Relaxed structures: FePd4Zn

Shear strain was applied to FePd4Zn between [110] and [001]. The strain is the decrease of the right angle between them, in hundredths of a radian. Only the atoms relaxed in the strained cells.

FePd4Zn (P4/mmm), spin-polarized, not the ground state, relaxed in PBEsol (VASP):
{"group": "P4/mmm", "cell": {"a": 2.797, "c": 10.626}, "sites": [["Fe", "1a", 0, 0, 0], ["Pd", "2g", 0, 0, 0.3419], ["Pd", "2h", 0.5, 0.5, 0.1557], ["Zn", "1d", 0.5, 0.5, 0.5]]}

FePd4Zn (P4/mmm), +1.2% shear strain between [110] and [001], spin-polarized, not the ground state, relaxed in PBEsol (VASP):
{"group": "C2/m", "cell": {"a": 3.956, "b": 3.956, "c": 10.625, "beta": 90.69}, "sites": [["Fe", "2a", 0, 0, 0], ["Pd", "4i", 0.0002, 0, 0.6581], ["Pd", "4i", 0.0006, 0.5, 0.1557], ["Zn", "2d", 0, 0.5, 0.5]]}

FePd4Zn (P4/mmm), +2.4% shear strain between [110] and [001], spin-polarized, not the ground state, relaxed in PBEsol (VASP):
{"group": "C2/m", "cell": {"a": 3.956, "b": 3.956, "c": 10.626, "beta": 91.38}, "sites": [["Fe", "2a", 0, 0, 0], ["Pd", "4i", 0.0004, 0, 0.6581], ["Pd", "4i", 0.0014, 0.5, 0.1556], ["Zn", "2d", 0, 0.5, 0.5]]}

FePd4Zn (P4/mmm), +3.6% shear strain between [110] and [001], spin-polarized, not the ground state, relaxed in PBEsol (VASP):
{"group": "C2/m", "cell": {"a": 3.957, "b": 3.956, "c": 10.627, "beta": 92.06}, "sites": [["Fe", "2a", 0, 0, 0], ["Pd", "4i", 0.0007, 0, 0.6579], ["Pd", "4i", 0.002, 0.5, 0.1557], ["Zn", "2d", 0, 0.5, 0.5]]}
